Relaxed structures: SnSi3Ge4

One point defect at a time was put into SnSi3Ge4: Si vacancy (site 2 of 2); Ge-on-Sn antisite; Si interstitial. The perfect cell has 32 atoms. Its lattice was held, and the atoms relaxed.

A neutral Si vacancy (site 2 of 2) in SnSi3Ge4 (P-4m2), 32-atom cell, relaxed in PBE:
{"group": "I-4m2", "cell": {"a": 8.122, "c": 23.021}, "sites": [["Ge", "8i", 0, 0.2336, 0.0496], ["Ge", "8i", 0, 0.248, 0.8227], ["Ge", "8i", 0, 0.2513, 0.5598], ["Ge", "8i", 0, 0.254, 0.3255], ["Si", "2b", 0, 0, 0.5], ["Si", "4f", 0, 0.5, 0.0001], ["Si", "16j", 0.243, 0.2466, 0.116], ["Sn", "2c", 0, 0.5, 0.25], ["Sn", "2d", 0, 0.5, 0.75], ["Sn", "4e", 0, 0, 0.252]]}

A neutral Ge-on-Sn antisite in SnSi3Ge4 (P-4m2), 32-atom cell, relaxed in PBE:
{"group": "I-4m2", "cell": {"a": 8.122, "c": 23.021}, "sites": [["Ge", "2c", 0, 0.5, 0.25], ["Ge", "8i", 0, 0.2467, 0.5613], ["Ge", "8i", 0, 0.2495, 0.8221], ["Ge", "8i", 0, 0.2513, 0.0591], ["Ge", "8i", 0, 0.2605, 0.3179], ["Si", "2a", 0, 0, 0], ["Si", "2b", 0, 0, 0.5], ["Si", "4f", 0, 0.5, 0.5021], ["Si", "16j", 0.2473, 0.2526, 0.3795], ["Sn", "2d", 0, 0.5, 0.75], ["Sn", "4e", 0, 0, 0.2497]]}

A neutral Si interstitial in SnSi3Ge4 (P-4m2), 32-atom cell, relaxed in PBE:
{"group": "I-4m2", "cell": {"a": 8.122, "c": 23.021}, "sites": [["Ge", "8i", 0, 0.2454, 0.1932], ["Ge", "8i", 0, 0.25, 0.6896], ["Ge", "8i", 0, 0.2501, 0.9257], ["Ge", "8i", 0, 0.2618, 0.4247], ["Si", "2b", 0, 0, 0.5], ["Si", "4e", 0, 0, 0.1323], ["Si", "4e", 0, 0, 0.3719], ["Si", "4f", 0, 0.5, 0.1379], ["Si", "4f", 0, 0.5, 0.6316], ["Si", "8h", 0.2474, 0.2526, 0.75], ["Sn", "8g", 0.2456, 0.2456, 0]]}
